Relaxed structures: C18H4F4N4S4

In C18H4F4N4S4, every S atom was replaced by O, Se or Te. Each began in the structure of C18H4F4N4S4, and the atoms and the lattice relaxed within its symmetry.

C18H4F4N4S4 (P-1), relaxed in HSE06+D3 (VASP):
{"group": "P-1", "cell": {"a": 4.066, "b": 6.648, "c": 16.303, "alpha": 81.14, "beta": 85.83, "gamma": 78.5}, "sites": [["C", "2i", 0.0365, 0.5378, 0.6262], ["C", "2i", 0.0722, 0.0983, 0.3597], ["C", "2i", 0.0729, 0.743, 0.5977], ["C", "2i", 0.0878, 0.9705, 0.9658], ["C", "2i", 0.1438, 0.5105, 0.3022], ["C", "2i", 0.2587, 0.1428, 0.2855], ["C", "2i", 0.2921, 0.3508, 0.2564], ["C", "2i", 0.4041, 0.7536, 0.8567], ["C", "2i", 0.4305, 0.9643, 0.8266], ["F", "2i", 0.187, 0.3898, 0.5813], ["F", "2i", 0.2576, 0.779, 0.5277], ["H", "2i", 0.0434, 0.9413, 0.383], ["H", "2i", 0.1764, 0.668, 0.2805], ["N", "2i", 0.4042, 0.9858, 0.2422], ["N", "2i", 0.4649, 0.3984, 0.1838], ["S", "2i", 0.1918, 0.7111, 0.9518], ["S", "2i", 0.2275, 0.1481, 0.8875]]}

C18H4F4N4S4 (P-1), relaxed in rVV10 (our DFT code):
{"group": "P-1", "cell": {"a": 3.991, "b": 6.549, "c": 16.047, "alpha": 81.25, "beta": 88.43, "gamma": 78.93}, "sites": [["C", "2i", 0.0447, 0.5322, 0.6245], ["C", "2i", 0.0642, 0.0963, 0.3612], ["C", "2i", 0.0825, 0.7417, 0.5963], ["C", "2i", 0.0876, 0.9708, 0.9654], ["C", "2i", 0.1374, 0.5185, 0.3038], ["C", "2i", 0.2529, 0.1425, 0.2871], ["C", "2i", 0.2861, 0.3561, 0.2578], ["C", "2i", 0.4086, 0.75, 0.8556], ["C", "2i", 0.4323, 0.9653, 0.8252], ["F", "2i", 0.1977, 0.3806, 0.5793], ["F", "2i", 0.2722, 0.7796, 0.5262], ["H", "2i", 0.0344, 0.9359, 0.3844], ["H", "2i", 0.173, 0.6791, 0.2823], ["N", "2i", 0.4012, 0.982, 0.244], ["N", "2i", 0.4595, 0.4061, 0.1848], ["S", "2i", 0.1993, 0.7037, 0.9526], ["S", "2i", 0.2235, 0.1555, 0.8858]]}

C18H4F4N4S4 (P-1), relaxed in r2SCAN+D3(BJ) (our DFT code):
{"group": "P-1", "cell": {"a": 3.95, "b": 6.576, "c": 16.17, "alpha": 81.95, "beta": 87.82, "gamma": 78.72}, "sites": [["C", "2i", 0.043, 0.5366, 0.6244], ["C", "2i", 0.0725, 0.0955, 0.3602], ["C", "2i", 0.0754, 0.7443, 0.5966], ["C", "2i", 0.0871, 0.9708, 0.9654], ["C", "2i", 0.1357, 0.5137, 0.304], ["C", "2i", 0.2579, 0.1416, 0.2863], ["C", "2i", 0.287, 0.3529, 0.2577], ["C", "2i", 0.4073, 0.7521, 0.8554], ["C", "2i", 0.4286, 0.9653, 0.826], ["F", "2i", 0.1967, 0.3887, 0.5791], ["F", "2i", 0.2589, 0.7812, 0.527], ["H", "2i", 0.0463, 0.9367, 0.3828], ["H", "2i", 0.1652, 0.673, 0.2827], ["N", "2i", 0.4072, 0.983, 0.2428], ["N", "2i", 0.4588, 0.402, 0.1854], ["S", "2i", 0.1981, 0.7077, 0.9511], ["S", "2i", 0.2197, 0.1522, 0.8872]]}

C18H4F4N4S4 (P-1), relaxed in r2SCAN+D4 (our DFT code):
{"group": "P-1", "cell": {"a": 3.98, "b": 6.588, "c": 16.114, "alpha": 81.99, "beta": 88.0, "gamma": 78.57}, "sites": [["C", "2i", 0.0415, 0.536, 0.6247], ["C", "2i", 0.0736, 0.7433, 0.5971], ["C", "2i", 0.0746, 0.0966, 0.3599], ["C", "2i", 0.0866, 0.9707, 0.9654], ["C", "2i", 0.1373, 0.5138, 0.3039], ["C", "2i", 0.2598, 0.1423, 0.2861], ["C", "2i", 0.2887, 0.3531, 0.2576], ["C", "2i", 0.4059, 0.7521, 0.8553], ["C", "2i", 0.4272, 0.9646, 0.826], ["F", "2i", 0.1954, 0.3881, 0.5795], ["F", "2i", 0.2572, 0.7798, 0.5276], ["H", "2i", 0.0488, 0.9381, 0.3824], ["H", "2i", 0.1666, 0.6728, 0.2826], ["N", "2i", 0.4089, 0.9838, 0.2426], ["N", "2i", 0.4602, 0.402, 0.1854], ["S", "2i", 0.1965, 0.7081, 0.951], ["S", "2i", 0.2187, 0.1514, 0.8872]]}

C18H4F4N4O4 (P-1), relaxed in rVV10 (our DFT code):
{"group": "P-1", "cell": {"a": 4.107, "b": 6.113, "c": 15.074, "alpha": 94.71, "beta": 93.1, "gamma": 100.73}, "sites": [["C", "2i", 0.0043, 0.3856, 0.1193], ["C", "2i", 0.0088, 0.8376, 0.2816], ["C", "2i", 0.0316, 0.9254, 0.9682], ["C", "2i", 0.0672, 0.3757, 0.7661], ["C", "2i", 0.1397, 0.126, 0.6401], ["C", "2i", 0.227, 0.7859, 0.8482], ["C", "2i", 0.2971, 0.5514, 0.7318], ["C", "2i", 0.3624, 0.2982, 0.6063], ["C", "2i", 0.4407, 0.5092, 0.6508], ["F", "2i", 0.0747, 0.9205, 0.5938], ["F", "2i", 0.4953, 0.7487, 0.4703], ["H", "2i", 0.1891, 0.9702, 0.2577], ["H", "2i", 0.3875, 0.3589, 0.3759], ["N", "2i", 0.0885, 0.5886, 0.1557], ["N", "2i", 0.3826, 0.7642, 0.7766], ["O", "2i", 0.1273, 0.298, 0.0431], ["O", "2i", 0.2566, 0.9797, 0.9042]]}

C18H4F4N4O4 (P-1), relaxed in r2SCAN+D3(BJ) (our DFT code):
{"group": "P-1", "cell": {"a": 4.148, "b": 6.097, "c": 15.057, "alpha": 94.92, "beta": 92.79, "gamma": 100.07}, "sites": [["C", "2i", 0.0065, 0.3819, 0.12], ["C", "2i", 0.0091, 0.8317, 0.282], ["C", "2i", 0.0301, 0.9261, 0.9678], ["C", "2i", 0.0654, 0.3803, 0.7659], ["C", "2i", 0.1389, 0.1304, 0.6402], ["C", "2i", 0.223, 0.7871, 0.8481], ["C", "2i", 0.2938, 0.553, 0.7323], ["C", "2i", 0.3602, 0.3, 0.6071], ["C", "2i", 0.4376, 0.5094, 0.6519], ["F", "2i", 0.0757, 0.9287, 0.594], ["F", "2i", 0.4995, 0.2519, 0.5315], ["H", "2i", 0.1872, 0.9621, 0.2583], ["H", "2i", 0.3908, 0.361, 0.3742], ["N", "2i", 0.0895, 0.5829, 0.1565], ["N", "2i", 0.3778, 0.7642, 0.7772], ["O", "2i", 0.1266, 0.2937, 0.0443], ["O", "2i", 0.2509, 0.9781, 0.9044]]}

C18H4F4N4O4 (P-1), relaxed in r2SCAN+D4 (our DFT code):
{"group": "P-1", "cell": {"a": 4.173, "b": 6.07, "c": 15.046, "alpha": 94.76, "beta": 92.72, "gamma": 99.94}, "sites": [["C", "2i", 0.0071, 0.382, 0.12], ["C", "2i", 0.0107, 0.8318, 0.2822], ["C", "2i", 0.0302, 0.9258, 0.9679], ["C", "2i", 0.0643, 0.3802, 0.7659], ["C", "2i", 0.1374, 0.1303, 0.6401], ["C", "2i", 0.2229, 0.7869, 0.8485], ["C", "2i", 0.2933, 0.5529, 0.7327], ["C", "2i", 0.3593, 0.2999, 0.6073], ["C", "2i", 0.4372, 0.5093, 0.6523], ["F", "2i", 0.0737, 0.9284, 0.5937], ["F", "2i", 0.4985, 0.2518, 0.5317], ["H", "2i", 0.189, 0.9622, 0.2587], ["H", "2i", 0.3908, 0.361, 0.3735], ["N", "2i", 0.0908, 0.5831, 0.1567], ["N", "2i", 0.378, 0.7639, 0.7777], ["O", "2i", 0.1271, 0.2939, 0.0444], ["O", "2i", 0.2514, 0.9779, 0.9048]]}

C18H4F4N4Se4 (P-1), relaxed in rVV10 (our DFT code):
{"group": "P-1", "cell": {"a": 4.096, "b": 6.604, "c": 16.126, "alpha": 83.08, "beta": 88.67, "gamma": 82.64}, "sites": [["C", "2i", 0.0401, 0.0904, 0.3664], ["C", "2i", 0.0488, 0.5451, 0.6166], ["C", "2i", 0.0821, 0.9746, 0.9652], ["C", "2i", 0.1003, 0.7512, 0.5911], ["C", "2i", 0.142, 0.5057, 0.3146], ["C", "2i", 0.2371, 0.1369, 0.2951], ["C", "2i", 0.2845, 0.3467, 0.2688], ["C", "2i", 0.4141, 0.7555, 0.8437], ["C", "2i", 0.4491, 0.9668, 0.8157], ["F", "2i", 0.1984, 0.397, 0.572], ["F", "2i", 0.2961, 0.7897, 0.5235], ["H", "2i", 0.0016, 0.0671, 0.6126], ["H", "2i", 0.1851, 0.6641, 0.2946], ["N", "2i", 0.3801, 0.9813, 0.2516], ["N", "2i", 0.4631, 0.3958, 0.1979], ["Se", "2i", 0.1969, 0.6918, 0.9481], ["Se", "2i", 0.2336, 0.1747, 0.88]]}

C18H4F4N4Se4 (P-1), relaxed in r2SCAN+D3(BJ) (our DFT code):
{"group": "P-1", "cell": {"a": 4.083, "b": 6.642, "c": 16.165, "alpha": 83.42, "beta": 88.2, "gamma": 81.61}, "sites": [["C", "2i", 0.0471, 0.0915, 0.3644], ["C", "2i", 0.0472, 0.548, 0.617], ["C", "2i", 0.0814, 0.974, 0.9652], ["C", "2i", 0.0943, 0.7519, 0.5923], ["C", "2i", 0.1404, 0.502, 0.3142], ["C", "2i", 0.2416, 0.1373, 0.2933], ["C", "2i", 0.2852, 0.3446, 0.2678], ["C", "2i", 0.4109, 0.7567, 0.8441], ["C", "2i", 0.4443, 0.9658, 0.8174], ["F", "2i", 0.1963, 0.4034, 0.5719], ["F", "2i", 0.2848, 0.7887, 0.5252], ["H", "2i", 0.0086, 0.9358, 0.3847], ["H", "2i", 0.1788, 0.6586, 0.2946], ["N", "2i", 0.3858, 0.9834, 0.2493], ["N", "2i", 0.4632, 0.3928, 0.1977], ["Se", "2i", 0.1898, 0.6964, 0.9462], ["Se", "2i", 0.2285, 0.1692, 0.882]]}

C18H4F4N4Se4 (P-1), relaxed in r2SCAN+D4 (our DFT code):
{"group": "P-1", "cell": {"a": 4.115, "b": 6.658, "c": 16.103, "alpha": 83.51, "beta": 88.38, "gamma": 81.56}, "sites": [["C", "2i", 0.0449, 0.5472, 0.6176], ["C", "2i", 0.0496, 0.0931, 0.364], ["C", "2i", 0.0813, 0.9738, 0.9652], ["C", "2i", 0.0919, 0.7505, 0.5928], ["C", "2i", 0.1426, 0.5023, 0.3139], ["C", "2i", 0.2437, 0.1385, 0.293], ["C", "2i", 0.2874, 0.3451, 0.2676], ["C", "2i", 0.4096, 0.7563, 0.8442], ["C", "2i", 0.4434, 0.9647, 0.8175], ["F", "2i", 0.1942, 0.4028, 0.5726], ["F", "2i", 0.2823, 0.7869, 0.526], ["H", "2i", 0.0115, 0.9378, 0.3842], ["H", "2i", 0.1808, 0.6584, 0.2944], ["N", "2i", 0.3871, 0.9848, 0.2491], ["N", "2i", 0.465, 0.393, 0.1976], ["Se", "2i", 0.1879, 0.6969, 0.9461], ["Se", "2i", 0.229, 0.1679, 0.8821]]}

C18H4F4N4Te4 (P-1), relaxed in rVV10 (our DFT code):
{"group": "P-1", "cell": {"a": 4.239, "b": 6.852, "c": 16.261, "alpha": 83.97, "beta": 88.08, "gamma": 86.07}, "sites": [["C", "2i", 0.0004, 0.9175, 0.624], ["C", "2i", 0.0663, 0.5681, 0.606], ["C", "2i", 0.077, 0.9799, 0.9646], ["C", "2i", 0.1346, 0.766, 0.5825], ["C", "2i", 0.1365, 0.4813, 0.3287], ["C", "2i", 0.2088, 0.1276, 0.308], ["C", "2i", 0.2733, 0.3291, 0.2839], ["C", "2i", 0.4257, 0.767, 0.8268], ["C", "2i", 0.4745, 0.9702, 0.8003], ["F", "2i", 0.2121, 0.4264, 0.5631], ["F", "2i", 0.3393, 0.8031, 0.5177], ["H", "2i", 0.056, 0.0688, 0.6051], ["H", "2i", 0.1885, 0.634, 0.3102], ["N", "2i", 0.3463, 0.9798, 0.2651], ["N", "2i", 0.4591, 0.3766, 0.2154], ["Te", "2i", 0.2016, 0.685, 0.9423], ["Te", "2i", 0.2452, 0.1944, 0.869]]}

C18H4F4N4Te4 (P-1), relaxed in r2SCAN+D3(BJ) (our DFT code):
{"group": "P-1", "cell": {"a": 4.272, "b": 6.94, "c": 16.115, "alpha": 84.05, "beta": 87.99, "gamma": 84.42}, "sites": [["C", "2i", 0.0048, 0.0881, 0.373], ["C", "2i", 0.0671, 0.569, 0.6071], ["C", "2i", 0.0759, 0.9784, 0.9645], ["C", "2i", 0.1316, 0.7629, 0.5847], ["C", "2i", 0.1342, 0.4785, 0.3279], ["C", "2i", 0.2126, 0.1316, 0.3055], ["C", "2i", 0.2738, 0.3288, 0.2824], ["C", "2i", 0.4209, 0.7664, 0.8277], ["C", "2i", 0.4693, 0.9659, 0.8026], ["F", "2i", 0.2133, 0.4315, 0.5636], ["F", "2i", 0.3331, 0.7974, 0.5209], ["H", "2i", 0.0479, 0.0599, 0.609], ["H", "2i", 0.183, 0.6278, 0.3102], ["N", "2i", 0.3517, 0.9864, 0.2621], ["N", "2i", 0.4602, 0.3745, 0.2148], ["Te", "2i", 0.1848, 0.6896, 0.9401], ["Te", "2i", 0.2408, 0.1851, 0.8713]]}

C18H4F4N4Te4 (P-1), relaxed in r2SCAN+D4 (our DFT code):
{"group": "P-1", "cell": {"a": 4.321, "b": 6.96, "c": 16.045, "alpha": 84.14, "beta": 88.22, "gamma": 84.0}, "sites": [["C", "2i", 0.0113, 0.0916, 0.3723], ["C", "2i", 0.0624, 0.5662, 0.6078], ["C", "2i", 0.0744, 0.978, 0.9643], ["C", "2i", 0.1258, 0.7593, 0.5857], ["C", "2i", 0.1388, 0.4804, 0.3278], ["C", "2i", 0.2183, 0.1344, 0.3052], ["C", "2i", 0.2789, 0.3306, 0.2825], ["C", "2i", 0.4161, 0.7653, 0.8273], ["C", "2i", 0.4649, 0.9639, 0.8026], ["F", "2i", 0.209, 0.4285, 0.5645], ["F", "2i", 0.3268, 0.793, 0.5223], ["H", "2i", 0.0403, 0.0559, 0.6099], ["H", "2i", 0.187, 0.6291, 0.3104], ["N", "2i", 0.3569, 0.989, 0.2619], ["N", "2i", 0.4653, 0.3756, 0.2153], ["Te", "2i", 0.1767, 0.6897, 0.9389], ["Te", "2i", 0.2383, 0.1833, 0.8714]]}

C18H4F4N4Te4 (P-1), relaxed in LDA (CP2K) (doubtful: it relaxed to a cell whose proportions differ from the given one's by over 8%):
{"group": "P-1", "cell": {"a": 4.031, "b": 6.619, "c": 16.482, "alpha": 85.45, "beta": 87.39, "gamma": 88.56}, "sites": [["C", "2i", 0.003, 0.0815, 0.3775], ["C", "2i", 0.0572, 0.5606, 0.6043], ["C", "2i", 0.0826, 0.98, 0.9653], ["C", "2i", 0.1272, 0.7636, 0.5802], ["C", "2i", 0.1437, 0.4905, 0.3288], ["C", "2i", 0.2093, 0.1281, 0.3081], ["C", "2i", 0.2756, 0.3348, 0.2835], ["C", "2i", 0.432, 0.7645, 0.8289], ["C", "2i", 0.4797, 0.9713, 0.8021], ["F", "2i", 0.199, 0.4174, 0.5604], ["F", "2i", 0.3266, 0.8013, 0.514], ["H", "2i", 0.0543, 0.0754, 0.6025], ["H", "2i", 0.1979, 0.6494, 0.3093], ["N", "2i", 0.3429, 0.9782, 0.2643], ["N", "2i", 0.4567, 0.3823, 0.214], ["Te", "2i", 0.2244, 0.6823, 0.9448], ["Te", "2i", 0.2542, 0.1988, 0.8718]]}

C18H4F4N4Se4 (P-1), held on the lattice of C18H4F4N4S4, relaxed in HSE06+D3 (VASP):
{"group": "P-1", "cell": {"a": 4.032, "b": 6.664, "c": 16.428, "alpha": 80.93, "beta": 85.5, "gamma": 78.48}, "sites": [["C", "2i", 0.0449, 0.0954, 0.3679], ["C", "2i", 0.0476, 0.5435, 0.6156], ["C", "2i", 0.0786, 0.9744, 0.9647], ["C", "2i", 0.0972, 0.7468, 0.5893], ["C", "2i", 0.1441, 0.5042, 0.3147], ["C", "2i", 0.2434, 0.1392, 0.2957], ["C", "2i", 0.2899, 0.3452, 0.2689], ["C", "2i", 0.4029, 0.7575, 0.8437], ["C", "2i", 0.44, 0.9668, 0.8158], ["F", "2i", 0.1977, 0.396, 0.5711], ["F", "2i", 0.2923, 0.7825, 0.5211], ["H", "2i", 0.0035, 0.9402, 0.3892], ["H", "2i", 0.1858, 0.6603, 0.2942], ["N", "2i", 0.3874, 0.984, 0.2519], ["N", "2i", 0.4716, 0.392, 0.1979], ["Se", "2i", 0.175, 0.6975, 0.9457], ["Se", "2i", 0.2247, 0.1706, 0.8804]]}

C18H4F4N4Se4 (P-1), held on the lattice of C18H4F4N4S4, relaxed in rVV10 (our DFT code):
{"group": "P-1", "cell": {"a": 3.98, "b": 6.551, "c": 16.089, "alpha": 81.24, "beta": 88.33, "gamma": 78.96}, "sites": [["C", "2i", 0.0392, 0.0919, 0.3699], ["C", "2i", 0.0544, 0.5387, 0.613], ["C", "2i", 0.076, 0.976, 0.964], ["C", "2i", 0.1057, 0.7465, 0.5874], ["C", "2i", 0.1418, 0.5111, 0.318], ["C", "2i", 0.2421, 0.1371, 0.2986], ["C", "2i", 0.2898, 0.3489, 0.2723], ["C", "2i", 0.4004, 0.7562, 0.8405], ["C", "2i", 0.4372, 0.9703, 0.813], ["F", "2i", 0.2097, 0.3869, 0.5685], ["F", "2i", 0.308, 0.7839, 0.5199], ["H", "2i", 0.0046, 0.0667, 0.6094], ["H", "2i", 0.1864, 0.6706, 0.298], ["N", "2i", 0.3886, 0.9781, 0.2548], ["N", "2i", 0.4742, 0.3976, 0.2014], ["Se", "2i", 0.1782, 0.6905, 0.9448], ["Se", "2i", 0.2187, 0.1819, 0.8782]]}

C18H4F4N4Se4 (P-1), held on the lattice of C18H4F4N4S4, relaxed in r2SCAN+D3(BJ) (our DFT code):
{"group": "P-1", "cell": {"a": 3.929, "b": 6.578, "c": 16.232, "alpha": 82.04, "beta": 87.71, "gamma": 78.93}, "sites": [["C", "2i", 0.0498, 0.0921, 0.3685], ["C", "2i", 0.0509, 0.542, 0.6134], ["C", "2i", 0.0761, 0.975, 0.9642], ["C", "2i", 0.0964, 0.7483, 0.5882], ["C", "2i", 0.1409, 0.5078, 0.3173], ["C", "2i", 0.2485, 0.1375, 0.297], ["C", "2i", 0.2914, 0.3472, 0.2711], ["C", "2i", 0.3979, 0.7567, 0.8414], ["C", "2i", 0.432, 0.9685, 0.8146], ["F", "2i", 0.2068, 0.3943, 0.5686], ["F", "2i", 0.2924, 0.7848, 0.5208], ["H", "2i", 0.0104, 0.9349, 0.3889], ["H", "2i", 0.1794, 0.666, 0.2974], ["N", "2i", 0.3959, 0.9806, 0.2528], ["N", "2i", 0.4738, 0.3953, 0.2007], ["Se", "2i", 0.1747, 0.6948, 0.9438], ["Se", "2i", 0.2144, 0.1752, 0.8802]]}

C18H4F4N4Se4 (P-1), held on the lattice of C18H4F4N4S4, relaxed in r2SCAN+D4 (our DFT code):
{"group": "P-1", "cell": {"a": 3.943, "b": 6.598, "c": 16.251, "alpha": 81.82, "beta": 87.49, "gamma": 78.73}, "sites": [["C", "2i", 0.0488, 0.092, 0.3683], ["C", "2i", 0.0506, 0.5433, 0.6137], ["C", "2i", 0.0764, 0.975, 0.9642], ["C", "2i", 0.0967, 0.7489, 0.5884], ["C", "2i", 0.1413, 0.5062, 0.317], ["C", "2i", 0.2477, 0.1372, 0.2967], ["C", "2i", 0.2911, 0.3462, 0.2708], ["C", "2i", 0.3986, 0.7573, 0.8415], ["C", "2i", 0.4331, 0.9685, 0.8148], ["F", "2i", 0.2058, 0.396, 0.5688], ["F", "2i", 0.2928, 0.7852, 0.5211], ["H", "2i", 0.0092, 0.9352, 0.3887], ["H", "2i", 0.1802, 0.664, 0.2971], ["N", "2i", 0.3947, 0.9807, 0.2526], ["N", "2i", 0.4735, 0.3942, 0.2005], ["Se", "2i", 0.1745, 0.6957, 0.9439], ["Se", "2i", 0.2158, 0.1746, 0.8802]]}
